Relaxed structures: NaBC

In NaBC, a fraction x of the Na atoms was replaced by Li. Every composition used one cell of 12 atoms with 4 of these sites, and the atoms and the lattice relaxed.

NaBC (P-6m2), relaxed in r2SCAN (our DFT code):
{"group": "P-6m2", "cell": {"a": 2.806, "c": 4.164}, "sites": [["B", "1d", "1/3", "2/3", 0.5], ["C", "1f", "2/3", "1/3", 0.5], ["Na", "1a", 0, 0, 0]]}

NaBC (P-6m2), relaxed in AM05 (VASP):
{"group": "P-6m2", "cell": {"a": 2.808, "c": 4.173}, "sites": [["B", "1d", "1/3", "2/3", 0.5], ["C", "1f", "2/3", "1/3", 0.5], ["Na", "1a", 0, 0, 0]]}

NaBC (P-6m2), relaxed in GAM (VASP):
{"group": "P-6m2", "cell": {"a": 2.816, "c": 4.194}, "sites": [["B", "1d", "1/3", "2/3", 0.5], ["C", "1f", "2/3", "1/3", 0.5], ["Na", "1a", 0, 0, 0]]}

NaBC (P-6m2), relaxed in LAK (VASP):
{"group": "P-6m2", "cell": {"a": 2.811, "c": 4.131}, "sites": [["B", "1d", "1/3", "2/3", 0.5], ["C", "1f", "2/3", "1/3", 0.5], ["Na", "1a", 0, 0, 0]]}

NaBC (P-6m2), relaxed in HSE06 (our DFT code):
{"group": "P-6m2", "cell": {"a": 2.798, "c": 4.186}, "sites": [["B", "1d", "1/3", "2/3", 0.5], ["C", "1f", "2/3", "1/3", 0.5], ["Na", "1a", 0, 0, 0]]}

NaBC (P-6m2), relaxed in HSEsol (our DFT code):
{"group": "P-6m2", "cell": {"a": 2.789, "c": 4.154}, "sites": [["B", "1d", "1/3", "2/3", 0.5], ["C", "1f", "2/3", "1/3", 0.5], ["Na", "1a", 0, 0, 0]]}

Na3LiB4C4 (P-6m2), relaxed in PBEsol (our DFT code):
{"group": "P-6m2", "cell": {"a": 5.582, "c": 4.035}, "sites": [["B", "1f", "2/3", "1/3", 0.5], ["B", "3k", 0.166, 0.3321, 0.5], ["C", "1d", "1/3", "2/3", 0.5], ["C", "3k", 0.3321, 0.166, 0.5], ["Li", "1a", 0, 0, 0], ["Na", "3j", 0.0009, 0.5005, 0]]}

Na3LiB4C4 (P-6m2), relaxed in GAM (VASP):
{"group": "P-6m2", "cell": {"a": 5.603, "c": 4.076}, "sites": [["B", "1f", "2/3", "1/3", 0.5], ["B", "3k", 0.1661, 0.3322, 0.5], ["C", "1d", "1/3", "2/3", 0.5], ["C", "3k", 0.3321, 0.166, 0.5], ["Li", "1a", 0, 0, 0], ["Na", "3j", 0.0009, 0.5004, 0]]}

Na3LiB4C4 (P-6m2), relaxed in LAK (VASP):
{"group": "P-6m2", "cell": {"a": 5.601, "c": 4.034}, "sites": [["B", "1d", "1/3", "2/3", 0.5], ["B", "3k", 0.3321, 0.166, 0.5], ["C", "1f", "2/3", "1/3", 0.5], ["C", "3k", 0.166, 0.332, 0.5], ["Li", "1a", 0, 0, 0], ["Na", "3j", 0.5001, 0.0001, 0]]}

Na3LiB4C4 (P-6m2), relaxed in HSEsol (our DFT code):
{"group": "P-6m2", "cell": {"a": 5.552, "c": 4.033}, "sites": [["B", "1f", "2/3", "1/3", 0.5], ["B", "3k", 0.1661, 0.3322, 0.5], ["C", "1d", "1/3", "2/3", 0.5], ["C", "3k", 0.3321, 0.166, 0.5], ["Li", "1a", 0, 0, 0], ["Na", "3j", 0.0011, 0.5005, 0]]}

NaLiB2C2 (Pmm2), relaxed in r2SCAN (our DFT code):
{"group": "Pmm2", "cell": {"a": 2.777, "b": 3.906, "c": 4.811}, "sites": [["B", "1b", 0, 0.5, 0.1646], ["B", "1d", 0.5, 0.5, 0.6679], ["C", "1b", 0, 0.5, 0.8343], ["C", "1d", 0.5, 0.5, 0.3311], ["Li", "1c", 0.5, 0, 0.0028], ["Na", "1a", 0, 0, 0.4992]]}

NaLiB2C2 (Pmm2), relaxed in PBEsol (our DFT code):
{"group": "Pmm2", "cell": {"a": 2.776, "b": 3.892, "c": 4.809}, "sites": [["B", "1b", 0, 0.5, 0.668], ["B", "1d", 0.5, 0.5, 0.1647], ["C", "1b", 0, 0.5, 0.3312], ["C", "1d", 0.5, 0.5, 0.8343], ["Li", "1a", 0, 0, 0.0026], ["Na", "1c", 0.5, 0, 0.4992]]}

NaLiB2C2 (Pmm2), relaxed in AM05 (VASP):
{"group": "Pmm2", "cell": {"a": 2.779, "b": 3.907, "c": 4.814}, "sites": [["B", "1b", 0, 0.5, 0.6679], ["B", "1d", 0.5, 0.5, 0.1647], ["C", "1b", 0, 0.5, 0.3312], ["C", "1d", 0.5, 0.5, 0.8343], ["Li", "1a", 0, 0, 0.0025], ["Na", "1c", 0.5, 0, 0.4992]]}

NaLiB2C2 (Pmm2), relaxed in GAM (VASP):
{"group": "Pmm2", "cell": {"a": 2.785, "b": 3.935, "c": 4.825}, "sites": [["B", "1b", 0, 0.5, 0.6678], ["B", "1d", 0.5, 0.5, 0.1648], ["C", "1b", 0, 0.5, 0.3313], ["C", "1d", 0.5, 0.5, 0.8343], ["Li", "1a", 0, 0, 0.0025], ["Na", "1c", 0.5, 0, 0.4993]]}

NaLiB2C2 (Pmm2), relaxed in LAK (VASP):
{"group": "Pmm2", "cell": {"a": 2.785, "b": 3.897, "c": 4.824}, "sites": [["B", "1b", 0, 0.5, 0.1654], ["B", "1d", 0.5, 0.5, 0.6686], ["C", "1b", 0, 0.5, 0.835], ["C", "1d", 0.5, 0.5, 0.3319], ["Li", "1c", 0.5, 0, 0.0005], ["Na", "1a", 0, 0, 0.4986]]}

NaLiB2C2 (Pmm2), relaxed in HSE06 (our DFT code):
{"group": "Pmm2", "cell": {"a": 2.768, "b": 3.92, "c": 4.796}, "sites": [["B", "1b", 0, 0.5, 0.6677], ["B", "1d", 0.5, 0.5, 0.1647], ["C", "1b", 0, 0.5, 0.3311], ["C", "1d", 0.5, 0.5, 0.8342], ["Li", "1a", 0, 0, 0.0032], ["Na", "1c", 0.5, 0, 0.4992]]}

NaLiB2C2 (Pmm2), relaxed in HSEsol (our DFT code):
{"group": "Pmm2", "cell": {"a": 2.761, "b": 3.892, "c": 4.783}, "sites": [["B", "1b", 0, 0.5, 0.6677], ["B", "1d", 0.5, 0.5, 0.1647], ["C", "1b", 0, 0.5, 0.3311], ["C", "1d", 0.5, 0.5, 0.8342], ["Li", "1a", 0, 0, 0.0031], ["Na", "1c", 0.5, 0, 0.4991]]}

NaLi3B4C4 (P-6m2), relaxed in PBEsol (our DFT code):
{"group": "P-6m2", "cell": {"a": 5.517, "c": 3.723}, "sites": [["B", "1b", 0, 0, 0.5], ["B", "3k", 0.5011, 0.0021, 0.5], ["C", "1f", "2/3", "1/3", 0.5], ["C", "3k", 0.1657, 0.3314, 0.5], ["Li", "3j", 0.3306, 0.1653, 0], ["Na", "1c", "1/3", "2/3", 0]]}

NaLi3B4C4 (P-6m2), relaxed in GAM (VASP):
{"group": "P-6m2", "cell": {"a": 5.533, "c": 3.767}, "sites": [["B", "1b", 0, 0, 0.5], ["B", "3k", 0.501, 0.0019, 0.5], ["C", "1f", "2/3", "1/3", 0.5], ["C", "3k", 0.1657, 0.3315, 0.5], ["Li", "3j", 0.3307, 0.1654, 0], ["Na", "1c", "1/3", "2/3", 0]]}

NaLi3B4C4 (P-6m2), relaxed in LAK (VASP):
{"group": "P-6m2", "cell": {"a": 5.537, "c": 3.739}, "sites": [["B", "1b", 0, 0, 0.5], ["B", "3k", 0.501, 0.0019, 0.5], ["C", "1f", "2/3", "1/3", 0.5], ["C", "3k", 0.1657, 0.3314, 0.5], ["Li", "3j", 0.3327, 0.1664, 0], ["Na", "1c", "1/3", "2/3", 0]]}

NaLi3B4C4 (P-6m2), relaxed in HSE06 (our DFT code):
{"group": "P-6m2", "cell": {"a": 5.502, "c": 3.751}, "sites": [["B", "1b", 0, 0, 0.5], ["B", "3k", 0.501, 0.002, 0.5], ["C", "1f", "2/3", "1/3", 0.5], ["C", "3k", 0.1657, 0.3314, 0.5], ["Li", "3j", 0.3301, 0.165, 0], ["Na", "1c", "1/3", "2/3", 0]]}

NaLi3B4C4 (P-6m2), relaxed in HSEsol (our DFT code):
{"group": "P-6m2", "cell": {"a": 5.488, "c": 3.726}, "sites": [["B", "1b", 0, 0, 0.5], ["B", "3k", 0.501, 0.002, 0.5], ["C", "1f", "2/3", "1/3", 0.5], ["C", "3k", 0.1657, 0.3314, 0.5], ["Li", "3j", 0.3301, 0.1651, 0], ["Na", "1c", "1/3", "2/3", 0]]}

LiBC (P-6m2), relaxed in r2SCAN (our DFT code):
{"group": "P-6m2", "cell": {"a": 2.738, "c": 3.546}, "sites": [["B", "1f", "2/3", "1/3", 0.5], ["C", "1d", "1/3", "2/3", 0.5], ["Li", "1a", 0, 0, 0]]}

LiBC (P-6m2), relaxed in GAM (VASP):
{"group": "P-6m2", "cell": {"a": 2.744, "c": 3.562}, "sites": [["B", "1d", "1/3", "2/3", 0.5], ["C", "1f", "2/3", "1/3", 0.5], ["Li", "1a", 0, 0, 0]]}

LiBC (P-6m2), relaxed in LAK (VASP):
{"group": "P-6m2", "cell": {"a": 2.746, "c": 3.562}, "sites": [["B", "1d", "1/3", "2/3", 0.5], ["C", "1f", "2/3", "1/3", 0.5], ["Li", "1a", 0, 0, 0]]}

LiBC (P-6m2), relaxed in HSE06 (our DFT code):
{"group": "P-6m2", "cell": {"a": 2.729, "c": 3.551}, "sites": [["B", "1d", "1/3", "2/3", 0.5], ["C", "1f", "2/3", "1/3", 0.5], ["Li", "1a", 0, 0, 0]]}

LiBC (P-6m2), relaxed in HSEsol (our DFT code):
{"group": "P-6m2", "cell": {"a": 2.722, "c": 3.528}, "sites": [["B", "1d", "1/3", "2/3", 0.5], ["C", "1f", "2/3", "1/3", 0.5], ["Li", "1a", 0, 0, 0]]}
